Ir2Mo2Si3Ge (P4mm)

This crystal was built from Co2Mo2Si3Ge (P4mm; itself made from CoSi by substitution) by replacing Co by Ir.

How was it computed?
r2SCAN: meta-GGA DFT (our DFT code), gave the structure
HSE06: hybrid DFT (our DFT code), relaxed for itself
PBEsol: plane-wave DFT (VASP), relaxed for itself
PET-OMat-S: machine-learned potential, relaxed for itself

Computing times, on virtual CPUs of a shared AMD EPYC server
Method | k-points | One run
r2SCAN (our DFT code) | 12×12×3 | 74 s on 1 CPU
r2SCAN (GPAW) | 12×12×3 | not given
PBEsol (VASP) | 12×12×3 | not given
r2SCAN+rVV10 (our DFT code) | 12×12×3 | 30 s on 1 CPU
HSE06 (our DFT code) | 10×10×3 | 75 s on 4 CPUs
PET-OMat-S | n/a | under 1 s on 1 CPU
One run is the wall time to compute the 8-atom cell from scratch, at fixed geometry with those k-points, plus any analysis of its bands, orbitals and charges, which differs between methods.

A machine-learned potential finds that this structure, once disturbed, distorts and gains at least 33 meV per atom. HSE06 tends to make a metal's bands too wide and its moments too large, so a GGA is often nearer to measurement. The density of states is a broadened average over interpolated bands, and can be 20% or more from the value at the Fermi level itself.

Where are the atoms?
{"space_group": "P4mm (No. 99)", "abc_angstrom": [3.03, 3.03, 11.999], "angles": [90, 90, 90], "sites": [["Si", "1b", 0.5, 0.5, 0.8704], ["Si", "1b", 0.5, 0.5, 0.6315], ["Si", "1b", 0.5, 0.5, 0.3776], ["Ir", "1a", 0, 0, 0.4972], ["Ir", "1a", 0, 0, 0.2634], ["Ge", "1b", 0.5, 0.5, 0.1193], ["Mo", "1a", 0, 0, 0.9936], ["Mo", "1a", 0, 0, 0.7469]]}

What does the calculation predict?
Property | r2SCAN | HSE06 | PBEsol | PET-OMat-S
Formation energy (eV/atom) | −0.144 | −0.213 | −0.269 | −0.193
Volume per atom (Å³) | 13.77 | 13.62 | 13.68 | 14.07
Density of states at E_F (states/eV per atom) | 0.65 | 0.46 | 0.67 | n/a

It has no band gap in r2SCAN, and the states at the Fermi level are mainly Mo d and Ir d. It has none in HSE06 either.

What is known of its stability?
At 0 K, PET-OMat-S finds a vibration that is very soft or unstable.